Crystal record: NaTaOCl4 (C2)

The starting structure is a calculated one, made by putting other elements into a structure from the Materials Project or the Crystallography Open Database and relaxing it with the learned potential PET-OMat.

We optimised the atoms and lattice with plane-wave rVV10 in our DFT code, keeping the symmetry. For comparison we relaxed it with the hybrid HSE06+D3(BJ) (our DFT code) and the machine-learned potential MACE-MPA-0+D3(BJ).

Computing times, on virtual CPUs of a shared AMD EPYC server
Method | k-points | One run
rVV10 (our DFT code) | 7×4×7 | 40 s on 1 CPU
r2SCAN+D3(BJ) (our DFT code) | 7×4×7 | 31 s on 1 CPU
MS-PBEl (VASP) | 7×4×7 | not given
DD-RSH-CAM (our DFT code) | 4×2×4 | 59 s on 1 CPU
HSE06+D3(BJ) (our DFT code) | 4×3×4 | 59 s on 1 CPU
MACE-MPA-0+D3(BJ) | n/a | under 1 s on 1 CPU
One run is the wall time to compute the 7-atom cell from scratch, at fixed geometry with those k-points, plus any analysis of its bands, orbitals and charges, which differs between methods. One run of DD-RSH-CAM (our DFT code) leaves out the run for its permittivity. Semilocal runs correct the energies, forces and stresses of HSE06+D3(BJ) (our DFT code) for a coarse k-mesh, and a single run's time leaves them out.

The relaxed crystal lies within 0.1 Å of the higher symmetry C2/m. In a test of crystals so near a higher symmetry, about one in twenty had stopped over 1 meV per atom short of its minimum. HSE06+D3(BJ) (our DFT code): In tests on layered crystals, this functional made a layer's own lattice about 1% too small, and put the layers about 3% too close. The HSE06+D3(BJ) k-mesh is coarse, which can put its gap about 0.05 eV off. The geometry comes from the rVV10 functional, which tends to make lattice constants too large, by up to about 3%.

The crystal is monoclinic, C2 (No. 5), with a = 12.379 Å, b = 3.881 Å, c = 6.870 Å, β = 107.0°. Its sites are O 2b (0, 0.000, 1/2); Na 2a (0, 0.000, 0); Cl 4c (0.1382, 0.503, 0.314), 4c (0.3554, 0.004, 0.177); Ta 2b (0, 0.489, 1/2).

At 0 K, rVV10 finds no imaginary vibration at the zone centre, though r2SCAN+D3(BJ) in our DFT code finds a vibration that is very soft or unstable.

Property | rVV10 | HSE06+D3(BJ) | MACE-MPA-0+D3(BJ)
Band gap (eV) | 2.68 | 4.07 | n/a
Formation energy (eV/atom) | −1.988 | −1.943 | −1.961
Volume per atom (Å³) | 22.55 | 21.90 | 22.87
Bulk modulus (GPa) | 25 | 25 | 24
Harmonic-mean electron mass (m_e) | 1.076 | 1.081 | n/a

In rVV10 the gap is indirect; the valence edge is mainly Cl p; the conduction edge is mainly Ta d. The hybrid DD-RSH-CAM in our DFT code disagrees on the band gap, giving 5.26 eV.